Relaxed structures: Hg2Zn3S5

A uniaxial stress strained Hg2Zn3S5 along [11-20]. Positive strain is tensile. Indices refer to the conventional cell of the ordered crystal (R3m). The atoms and the rest of the lattice relaxed, so that the only stress is the imposed one.

Hg2Zn3S5 (R3m), relaxed in PBE0 (our DFT code):
{"group": "R3m", "cell": {"a": 3.957, "c": 49.098}, "sites": [["Hg", "3a", 0, 0, 0.131], ["Hg", "3a", 0, 0, 0.2664], ["S", "3a", 0, 0, 0.0796], ["S", "3a", 0, 0, 0.215], ["S", "3a", 0, 0, 0.486], ["S", "3a", 0, 0, 0.6836], ["S", "3a", 0, 0, 0.9547], ["Zn", "3a", 0, 0, 0.0022], ["Zn", "3a", 0, 0, 0.5337], ["Zn", "3a", 0, 0, 0.7313]]}

Hg2Zn3S5 (R3m), relaxed in LDA (CP2K):
{"group": "R3m", "cell": {"a": 3.873, "c": 48.407}, "sites": [["Hg", "3a", 0, 0, 0.7339], ["Hg", "3a", 0, 0, 0.8695], ["S", "3a", 0, 0, 0.0447], ["S", "3a", 0, 0, 0.3164], ["S", "3a", 0, 0, 0.5136], ["S", "3a", 0, 0, 0.7852], ["S", "3a", 0, 0, 0.9207], ["Zn", "3a", 0, 0, 0.2688], ["Zn", "3a", 0, 0, 0.4662], ["Zn", "3a", 0, 0, 0.9976]]}

Hg2Zn3S5 (R3m), -1% uniaxial strain along [11-20], relaxed in HSE06 (our DFT code):
{"group": "Cm", "cell": {"a": 6.889, "b": 3.922, "c": 16.565, "beta": 97.89}, "sites": [["Hg", "2a", 0.2357, 0.5, 0.2011], ["Hg", "2a", 0.3695, 0.5, 0.6073], ["S", "2a", 0.0174, 0.5, 0.5419], ["S", "2a", 0.0445, 0, 0.1358], ["S", "2a", 0.2854, 0.5, 0.3548], ["S", "2a", 0.3126, 0, 0.9491], ["S", "2a", 0.4206, 0.5, 0.761], ["Zn", "2a", 0.2674, 0, 0.8061], ["Zn", "2a", 0.4681, 0, 0.3992], ["Zn", "2a", 0.4954, 0.5, 0.9936]]}

Hg2Zn3S5 (R3m), -1% uniaxial strain along [11-20], relaxed in PBEsol (our DFT code):
{"group": "Cm", "cell": {"a": 6.801, "b": 3.871, "c": 16.435, "beta": 97.85}, "sites": [["Hg", "2a", 0.2363, 0.5, 0.2019], ["Hg", "2a", 0.37, 0.5, 0.6085], ["S", "2a", 0.0172, 0.5, 0.5408], ["S", "2a", 0.0441, 0, 0.1344], ["S", "2a", 0.2854, 0.5, 0.3552], ["S", "2a", 0.3122, 0, 0.9489], ["S", "2a", 0.4209, 0.5, 0.7618], ["Zn", "2a", 0.2674, 0, 0.8064], ["Zn", "2a", 0.4681, 0, 0.399], ["Zn", "2a", 0.495, 0.5, 0.9931]]}

Hg2Zn3S5 (R3m), -1% uniaxial strain along [11-20], relaxed in r2SCAN (our DFT code):
{"group": "Cm", "cell": {"a": 6.842, "b": 3.894, "c": 16.586, "beta": 97.82}, "sites": [["Hg", "2a", 0.2365, 0.5, 0.2021], ["Hg", "2a", 0.3702, 0.5, 0.6089], ["S", "2a", 0.0171, 0.5, 0.5404], ["S", "2a", 0.044, 0, 0.1337], ["S", "2a", 0.2854, 0.5, 0.3552], ["S", "2a", 0.312, 0, 0.9486], ["S", "2a", 0.4209, 0.5, 0.762], ["Zn", "2a", 0.2675, 0, 0.8068], ["Zn", "2a", 0.4682, 0, 0.3992], ["Zn", "2a", 0.4949, 0.5, 0.9931]]}

Hg2Zn3S5 (R3m), -1% uniaxial strain along [11-20], relaxed in PBE0 (our DFT code):
{"group": "Cm", "cell": {"a": 6.882, "b": 3.917, "c": 16.556, "beta": 97.89}, "sites": [["Hg", "2a", 0.2357, 0.5, 0.2011], ["Hg", "2a", 0.3696, 0.5, 0.6074], ["S", "2a", 0.0175, 0.5, 0.5418], ["S", "2a", 0.0444, 0, 0.1357], ["S", "2a", 0.2855, 0.5, 0.3549], ["S", "2a", 0.3125, 0, 0.9491], ["S", "2a", 0.4206, 0.5, 0.7611], ["Zn", "2a", 0.2674, 0, 0.8062], ["Zn", "2a", 0.4683, 0, 0.3992], ["Zn", "2a", 0.4953, 0.5, 0.9936]]}

Hg2Zn3S5 (R3m), +1% uniaxial strain along [11-20], relaxed in HSE06 (our DFT code):
{"group": "Cm", "cell": {"a": 6.831, "b": 4.001, "c": 16.503, "beta": 98.01}, "sites": [["Hg", "2a", 0.2315, 0.5, 0.2004], ["Hg", "2a", 0.3682, 0.5, 0.6067], ["S", "2a", 0.0103, 0.5, 0.5423], ["S", "2a", 0.0464, 0, 0.1363], ["S", "2a", 0.2845, 0.5, 0.3552], ["S", "2a", 0.3206, 0, 0.9496], ["S", "2a", 0.4202, 0.5, 0.7613], ["Zn", "2a", 0.0005, 0, 0.9934], ["Zn", "2a", 0.27, 0, 0.8059], ["Zn", "2a", 0.4644, 0, 0.3989]]}

Hg2Zn3S5 (R3m), +1% uniaxial strain along [11-20], relaxed in PBEsol (our DFT code):
{"group": "Cm", "cell": {"a": 6.743, "b": 3.949, "c": 16.371, "beta": 97.98}, "sites": [["Hg", "2a", 0.2314, 0.5, 0.2012], ["Hg", "2a", 0.3688, 0.5, 0.6079], ["S", "2a", 0.0101, 0.5, 0.5413], ["S", "2a", 0.0456, 0, 0.1349], ["S", "2a", 0.2849, 0.5, 0.3555], ["S", "2a", 0.3206, 0, 0.9494], ["S", "2a", 0.4203, 0.5, 0.7621], ["Zn", "2a", 0.0004, 0, 0.9929], ["Zn", "2a", 0.27, 0, 0.8061], ["Zn", "2a", 0.4646, 0, 0.3987]]}

Hg2Zn3S5 (R3m), +1% uniaxial strain along [11-20], relaxed in r2SCAN (our DFT code):
{"group": "Cm", "cell": {"a": 6.783, "b": 3.973, "c": 16.524, "beta": 97.95}, "sites": [["Hg", "2a", 0.2312, 0.5, 0.2015], ["Hg", "2a", 0.3689, 0.5, 0.6083], ["S", "2a", 0.0098, 0.5, 0.5408], ["S", "2a", 0.0454, 0, 0.1342], ["S", "2a", 0.2848, 0.5, 0.3555], ["S", "2a", 0.3206, 0, 0.949], ["S", "2a", 0.4205, 0.5, 0.7623], ["Zn", "2a", 0.0006, 0, 0.9929], ["Zn", "2a", 0.2702, 0, 0.8065], ["Zn", "2a", 0.4646, 0, 0.3989]]}

Hg2Zn3S5 (R3m), +1% uniaxial strain along [11-20], relaxed in PBE0 (our DFT code):
{"group": "Cm", "cell": {"a": 6.824, "b": 3.996, "c": 16.494, "beta": 98.01}, "sites": [["Hg", "2a", 0.1318, 0, 0.3932], ["Hg", "2a", 0.2684, 0, 0.7995], ["S", "2a", 0.0797, 0, 0.2386], ["S", "2a", 0.1794, 0.5, 0.0504], ["S", "2a", 0.2156, 0, 0.6448], ["S", "2a", 0.4536, 0.5, 0.8638], ["S", "2a", 0.4897, 0, 0.4578], ["Zn", "2a", 0.0356, 0.5, 0.6011], ["Zn", "2a", 0.23, 0.5, 0.1941], ["Zn", "2a", 0.4995, 0.5, 0.0067]]}

Hg2Zn3S5 (R3m), +2% uniaxial strain along [11-20], relaxed in HSE06 (our DFT code):
{"group": "Cm", "cell": {"a": 6.802, "b": 4.041, "c": 16.471, "beta": 98.08}, "sites": [["Hg", "2a", 0.2296, 0.5, 0.2001], ["Hg", "2a", 0.3672, 0.5, 0.6064], ["S", "2a", 0.0064, 0.5, 0.5425], ["S", "2a", 0.0475, 0, 0.1365], ["S", "2a", 0.2837, 0.5, 0.3553], ["S", "2a", 0.3249, 0, 0.9498], ["S", "2a", 0.4202, 0.5, 0.7615], ["Zn", "2a", 0.0035, 0, 0.9933], ["Zn", "2a", 0.2713, 0, 0.8058], ["Zn", "2a", 0.4624, 0, 0.3988]]}

Hg2Zn3S5 (R3m), +2% uniaxial strain along [11-20], relaxed in PBEsol (our DFT code):
{"group": "Cm", "cell": {"a": 6.713, "b": 3.988, "c": 16.339, "beta": 98.05}, "sites": [["Hg", "2a", 0.2291, 0.5, 0.2009], ["Hg", "2a", 0.3677, 0.5, 0.6075], ["S", "2a", 0.0058, 0.5, 0.5415], ["S", "2a", 0.0466, 0, 0.1352], ["S", "2a", 0.2843, 0.5, 0.3557], ["S", "2a", 0.3253, 0, 0.9496], ["S", "2a", 0.4202, 0.5, 0.7623], ["Zn", "2a", 0.0036, 0, 0.9928], ["Zn", "2a", 0.2714, 0, 0.806], ["Zn", "2a", 0.4626, 0, 0.3986]]}

Hg2Zn3S5 (R3m), +2% uniaxial strain along [11-20], relaxed in r2SCAN (our DFT code):
{"group": "Cm", "cell": {"a": 6.753, "b": 4.012, "c": 16.492, "beta": 98.02}, "sites": [["Hg", "2a", 0.132, 0, 0.3921], ["Hg", "2a", 0.2713, 0, 0.7989], ["S", "2a", 0.0796, 0, 0.2376], ["S", "2a", 0.1748, 0.5, 0.0507], ["S", "2a", 0.2157, 0, 0.6443], ["S", "2a", 0.4538, 0.5, 0.8655], ["S", "2a", 0.4943, 0, 0.459], ["Zn", "2a", 0.0373, 0.5, 0.6012], ["Zn", "2a", 0.2284, 0.5, 0.1936], ["Zn", "2a", 0.4962, 0.5, 0.0072]]}

Hg2Zn3S5 (R3m), +2% uniaxial strain along [11-20], relaxed in PBE0 (our DFT code):
{"group": "Cm", "cell": {"a": 6.795, "b": 4.036, "c": 16.462, "beta": 98.07}, "sites": [["Hg", "2a", 0.2296, 0.5, 0.2002], ["Hg", "2a", 0.3673, 0.5, 0.6065], ["S", "2a", 0.0064, 0.5, 0.5424], ["S", "2a", 0.0475, 0, 0.1364], ["S", "2a", 0.2838, 0.5, 0.3553], ["S", "2a", 0.3248, 0, 0.9498], ["S", "2a", 0.4202, 0.5, 0.7615], ["Zn", "2a", 0.0035, 0, 0.9933], ["Zn", "2a", 0.2713, 0, 0.8058], ["Zn", "2a", 0.4624, 0, 0.3988]]}

Hg2Zn3S5 (R3m), +2% uniaxial strain along [11-20], relaxed in LDA (CP2K):
{"group": "Cm", "cell": {"a": 6.648, "b": 3.95, "c": 16.225, "beta": 98.03}, "sites": [["Hg", "2a", 0.1325, 0, 0.3921], ["Hg", "2a", 0.2705, 0, 0.7988], ["S", "2a", 0.0795, 0, 0.2374], ["S", "2a", 0.1745, 0.5, 0.0505], ["S", "2a", 0.2159, 0, 0.6441], ["S", "2a", 0.4533, 0.5, 0.8652], ["S", "2a", 0.4945, 0, 0.4589], ["Zn", "2a", 0.038, 0.5, 0.6016], ["Zn", "2a", 0.2282, 0.5, 0.194], ["Zn", "2a", 0.4964, 0.5, 0.0073]]}

Hg2Zn3S5 (R3m), +2% uniaxial strain along [11-20], other dimensions held, relaxed in HSE06 (our DFT code):
{"group": "Cm", "cell": {"a": 6.861, "b": 4.041, "c": 16.533, "beta": 97.95}, "sites": [["Hg", "2a", 0.1326, 0, 0.3938], ["Hg", "2a", 0.2695, 0, 0.8], ["S", "2a", 0.0795, 0, 0.2387], ["S", "2a", 0.1778, 0.5, 0.0502], ["S", "2a", 0.2158, 0, 0.6448], ["S", "2a", 0.453, 0.5, 0.8633], ["S", "2a", 0.491, 0, 0.4573], ["Zn", "2a", 0.0363, 0.5, 0.6011], ["Zn", "2a", 0.2295, 0.5, 0.1942], ["Zn", "2a", 0.4983, 0.5, 0.0065]]}

Hg2Zn3S5 (R3m), +2% uniaxial strain along [11-20], other dimensions held, relaxed in PBEsol (our DFT code):
{"group": "Cm", "cell": {"a": 6.772, "b": 3.988, "c": 16.403, "beta": 97.91}, "sites": [["Hg", "2a", 0.1322, 0, 0.3927], ["Hg", "2a", 0.2696, 0, 0.7993], ["S", "2a", 0.0793, 0, 0.2379], ["S", "2a", 0.1776, 0.5, 0.0504], ["S", "2a", 0.2154, 0, 0.6444], ["S", "2a", 0.4537, 0.5, 0.8647], ["S", "2a", 0.4914, 0, 0.4583], ["Zn", "2a", 0.0363, 0.5, 0.6013], ["Zn", "2a", 0.2293, 0.5, 0.194], ["Zn", "2a", 0.4984, 0.5, 0.007]]}

Hg2Zn3S5 (R3m), +2% uniaxial strain along [11-20], other dimensions held, relaxed in r2SCAN (our DFT code):
{"group": "Cm", "cell": {"a": 6.813, "b": 4.012, "c": 16.556, "beta": 97.88}, "sites": [["Hg", "2a", 0.1319, 0, 0.3923], ["Hg", "2a", 0.27, 0, 0.7991], ["S", "2a", 0.0791, 0, 0.2377], ["S", "2a", 0.1777, 0.5, 0.0508], ["S", "2a", 0.2153, 0, 0.6444], ["S", "2a", 0.4542, 0.5, 0.8654], ["S", "2a", 0.4915, 0, 0.4589], ["Zn", "2a", 0.036, 0.5, 0.6011], ["Zn", "2a", 0.2292, 0.5, 0.1935], ["Zn", "2a", 0.4983, 0.5, 0.007]]}

Hg2Zn3S5 (R3m), +2% uniaxial strain along [11-20], other dimensions held, relaxed in PBE0 (our DFT code):
{"group": "Cm", "cell": {"a": 6.853, "b": 4.036, "c": 16.525, "beta": 97.95}, "sites": [["Hg", "2a", 0.1325, 0, 0.3937], ["Hg", "2a", 0.2694, 0, 0.8], ["S", "2a", 0.0795, 0, 0.2386], ["S", "2a", 0.1778, 0.5, 0.0503], ["S", "2a", 0.2158, 0, 0.6448], ["S", "2a", 0.453, 0.5, 0.8634], ["S", "2a", 0.491, 0, 0.4574], ["Zn", "2a", 0.0363, 0.5, 0.6011], ["Zn", "2a", 0.2295, 0.5, 0.1942], ["Zn", "2a", 0.4984, 0.5, 0.0066]]}
